Relaxed structures: BaMoO4

In BaMoO4, one Ba atom in 4 was replaced by Na or Gd. All runs used one cell of 24 atoms, in which the atoms and the lattice relaxed.

BaMoO4 (I41/a), relaxed in LDA (SIESTA):
{"group": "I4_1/a", "origin": 2, "cell": {"a": 5.509, "c": 12.5}, "sites": [["Ba", "4a", 0, 0.25, 0.125], ["Mo", "4b", 0, 0.25, 0.625], ["O", "16f", 0.128, 0.0155, 0.7046]]}

Na substituting for Ba in BaMoO4 (I41/a), 1 in 4, spin-polarized, relaxed in r2SCAN (our DFT code):
24
Lattice="-2.79 -2.801 -6.2345 2.79 2.801 -6.2345 5.5797 -5.6016 0" pbc="T T T"
O 1.522 -0.739 -10.358
O 4.051 -4.865 -10.317
Na 5.58 -2.801 -9.35
Mo 2.79 -5.602 -9.33
Ba 0 -2.801 -9.347
O 3.518 -1.27 -8.366
O 2.061 1.27 -8.366
O 3.543 -6.867 -8.332
O 2.036 -4.336 -8.332
O 4.926 -4.321 -7.286
O 0.733 -1.314 -7.188
Ba 2.742 -8.339 -6.228
Ba 2.838 -2.864 -6.228
Mo 0.019 0.015 -6.248
Mo 5.561 -0.015 -6.248
O 4.282 -6.233 -5.252
O 1.297 -4.97 -5.252
O 4.287 -0.743 -5.252
O 1.293 0.743 -5.252
O 4.319 -3.538 -4.083
O 1.268 -2.062 -4.124
Mo 0 -2.801 -3.119
O 3.443 -4.081 -1.052
O 2.057 -1.487 -0.953

Na substituting for Ba in BaMoO4 (I41/a), 1 in 4, spin-polarized, relaxed in PBEsol (our DFT code):
24
Lattice="-2.7765 -2.7788 -6.185 2.7765 2.7788 -6.185 5.5552 -5.5598 0" pbc="T T T"
O 4.033 -4.813 -10.254
O 1.504 -0.74 -10.279
Mo 2.778 -5.559 -9.264
Ba 0.001 -2.779 -9.276
Na 5.555 -2.78 -9.272
O 3.54 -6.823 -8.267
O 2.016 -4.296 -8.267
O 3.504 -1.269 -8.284
O 2.05 1.268 -8.284
O 4.882 -4.287 -7.227
O 0.739 -1.31 -7.143
Ba 2.736 -8.276 -6.18
Ba 2.821 -2.842 -6.18
Mo 0.017 0.013 -6.195
Mo 5.537 -0.014 -6.195
O 4.27 -6.214 -5.198
O 1.286 -4.905 -5.198
O 4.26 -0.751 -5.202
O 1.294 0.75 -5.202
O 4.3 -3.527 -4.069
O 1.274 -2.04 -4.094
Mo 0.001 -2.779 -3.092
O 3.451 -4.053 -1.042
O 2.038 -1.47 -0.958

Na substituting for Ba in BaMoO4 (I41/a), 1 in 4, spin-polarized, relaxed in LDA (SIESTA):
24
Lattice="-2.7213 -2.7514 -6.0555 2.7213 2.7514 -6.0555 5.4633 -5.5234 0" pbc="T T T"
O 1.49 -0.78 -10.091
O 3.967 -4.717 -10.031
Mo 2.726 -0.005 -9.068
Mo 2.737 -5.518 -9.045
O 3.506 -1.263 -8.09
O 1.947 1.252 -8.09
O 3.555 -6.744 -8.039
O 1.918 -4.293 -8.039
O 4.778 -4.243 -7.14
O 0.782 -1.289 -7.015
Mo 5.471 -5.497 -6.089
Mo 5.446 -0.036 -6.089
Ba 2.692 -8.206 -6.044
Ba 2.782 -2.831 -6.044
O 4.171 -6.164 -5.081
O 1.302 -4.873 -5.081
O 4.205 -0.803 -5.068
O 1.248 0.792 -5.068
O 4.228 -3.568 -3.975
O 1.241 -1.982 -4.036
Na 2.737 -5.518 -3.04
Ba 2.726 -0.005 -3.027
O 3.417 -4.042 -1.084
O 1.949 -1.472 -0.959
